Relaxed structures: IrPt4Al5

In IrPt4Al5, every Ir atom was replaced by Cu or Rh. Each began in the structure of IrPt4Al5, and the atoms and the lattice relaxed within its symmetry.

IrPt4Al5 (P4/m), relaxed in PBEsol (our DFT code):
{"group": "P4/m", "cell": {"a": 7.024, "c": 2.87}, "sites": [["Al", "1a", 0, 0, 0], ["Al", "4j", 0.2103, 0.397, 0], ["Ir", "1d", 0.5, 0.5, 0.5], ["Pt", "4k", 0.0914, 0.6938, 0.5]]}

IrPt4Al5 (P4/m), relaxed in TM (VASP):
{"group": "P4/m", "cell": {"a": 7.004, "c": 2.872}, "sites": [["Al", "1a", 0, 0, 0], ["Al", "4j", 0.2095, 0.3971, 0], ["Ir", "1d", 0.5, 0.5, 0.5], ["Pt", "4k", 0.0932, 0.6939, 0.5]]}

CuPt4Al5 (P4/m), relaxed in PBEsol (our DFT code):
{"group": "P4/m", "cell": {"a": 6.635, "c": 3.192}, "sites": [["Al", "1a", 0, 0, 0], ["Al", "4j", 0.2044, 0.4017, 0], ["Cu", "1d", 0.5, 0.5, 0.5], ["Pt", "4k", 0.1052, 0.6994, 0.5]]}

CuPt4Al5 (P4/m), relaxed in TM (VASP):
{"group": "P4/m", "cell": {"a": 6.58, "c": 3.224}, "sites": [["Al", "1a", 0, 0, 0], ["Al", "4j", 0.2056, 0.4013, 0], ["Cu", "1d", 0.5, 0.5, 0.5], ["Pt", "4k", 0.1025, 0.6989, 0.5]]}

RhPt4Al5 (P4/m), relaxed in PBEsol (our DFT code):
{"group": "P4/m", "cell": {"a": 6.817, "c": 3.039}, "sites": [["Al", "1a", 0, 0, 0], ["Al", "4j", 0.1987, 0.4088, 0], ["Pt", "4k", 0.1166, 0.7079, 0.5], ["Rh", "1d", 0.5, 0.5, 0.5]]}

RhPt4Al5 (P4/m), relaxed in TM (VASP):
{"group": "P4/m", "cell": {"a": 6.818, "c": 3.024}, "sites": [["Al", "1a", 0, 0, 0], ["Al", "4j", 0.1989, 0.4069, 0], ["Pt", "4k", 0.1131, 0.706, 0.5], ["Rh", "1d", 0.5, 0.5, 0.5]]}
